Relaxed structures: SrF2

In SrF2, one F atom in 16 (3-fold site) was replaced by O or S. All runs used one cell of 24 atoms, in which the atoms and the lattice relaxed.

O substituting for F (3-fold site) in SrF2 (Pnma), 1 in 16, spin-polarized, relaxed in PBEsol (VASP):
24
Lattice="-6.2769 3.754 -0.0073 6.2769 3.754 0.0073 -0.0086 -3.754 -7.4282" pbc="T T T"
F 0.923 -0.938 -6.866
F 0.85 2.815 -6.888
Sr -1.591 2.815 -6.611
Sr -1.517 -0.938 -6.493
F -3.294 0.883 -6.207
F 2.983 0.994 -6.2
F -0.168 0.903 -4.951
F -0.168 4.728 -4.951
Sr 1.571 2.815 -4.572
Sr 1.569 -0.938 -4.535
F -2.252 2.815 -4.293
F 4.014 2.815 -4.202
F -4.047 0.943 -3.188
F 2.23 0.934 -3.18
Sr -1.587 0.959 -2.848
Sr -1.587 4.672 -2.848
F 0.178 2.815 -2.486
F 0.163 -0.938 -2.436
O -2.958 2.815 -1.438
F 3.29 2.815 -1.228
Sr 1.551 0.941 -0.845
Sr 1.551 4.69 -0.845
F -0.904 0.974 -0.514
F -0.904 4.657 -0.514

S substituting for F (3-fold site) in SrF2 (Pnma), 1 in 16, spin-polarized, relaxed in PBEsol (VASP):
24
Lattice="-6.3911 3.8337 0.026 6.3911 3.8337 -0.026 0.0309 -3.8337 -7.4843" pbc="T T T"
F 0.963 -0.958 -6.85
F 0.834 2.875 -6.936
Sr -1.626 2.875 -6.728
Sr -1.441 -0.958 -6.429
F -3.323 0.929 -6.206
F 3.068 0.988 -6.232
F -0.114 0.84 -4.988
F -0.114 4.911 -4.988
Sr 1.619 2.875 -4.631
Sr 1.712 -0.958 -4.542
F -2.177 2.875 -4.369
F 4.064 2.875 -4.248
F -4.11 0.931 -3.203
F 2.281 0.986 -3.229
Sr -1.523 0.928 -2.955
Sr -1.523 4.823 -2.955
F 0.143 -0.958 -2.508
F 0.226 2.875 -2.521
S -2.992 2.875 -1.443
F 3.254 2.875 -1.198
Sr 1.498 1.051 -0.813
Sr 1.498 4.699 -0.813
F -0.922 1.001 -0.513
F -0.922 4.75 -0.513
